Hexagonal Lu2O2S from first principles

Lu2O2S was derived from Sc2O2S (P63/mmc) by replacing Sc by Lu.

Method
PBEsol: plane-wave DFT (VASP), gave the structure
PBE0: hybrid DFT (VASP), at the PBEsol geometry
MACE-MPA-0: machine-learned potential, relaxed for itself

Computing times, on virtual CPUs of a shared Intel Xeon server
Method | k-points | One run
PBEsol (VASP) | 8×8×2 | 3.1 min on 1 CPU
mBJ (VASP) | 8×8×2 | 6.3 min on 1 CPU
PBE0 (VASP) | 4×4×1 | 2.3 min on 16 CPUs
MACE-MPA-0 | n/a | under 1 s on 1 CPU
One run is the wall time to compute the 10-atom cell from scratch, at fixed geometry with those k-points, plus any analysis of its bands, orbitals and charges, which differs between methods.

The formation energy's elemental references include the S8 molecule.

Properties
Method | Band gap (eV) | Formation energy (eV/atom) | Volume per atom (Å³) | Mean static permittivity
PBEsol | 2.85 | −3.225 | 15.18 | 13.3
PBE0 | 4.85 | n/a | n/a | n/a
MACE-MPA-0 | n/a | −3.356 | 15.19 | n/a

In PBEsol the valence edge is mainly S p.

Experiment
A sample of this composition has been made, with a cell that fits P-3m1 (Ferrenti et al., 2026).

Stability
At 0 K, PBEsol finds no imaginary vibration at the zone centre.

Structure
The crystal is hexagonal (P63/mmc). Its primitive cell in JSON:
{"lattice_angstrom": [[3.676, 0.0, 0.0], [-1.838, 3.1835, 0.0], [0.0, 0.0, 12.9679]], "species": ["O", "O", "O", "O", "S", "S", "Lu", "Lu", "Lu", "Lu"], "fractional": [[0.6667, 0.3333, 0.5652], [0.3333, 0.6667, 0.0652], [0.3333, 0.6667, 0.4348], [0.6667, 0.3333, 0.9348], [0.0, 0.0, 0.25], [0.0, 0.0, 0.75], [0.3333, 0.6667, 0.6085], [0.6667, 0.3333, 0.1085], [0.6667, 0.3333, 0.3915], [0.3333, 0.6667, 0.8915]]}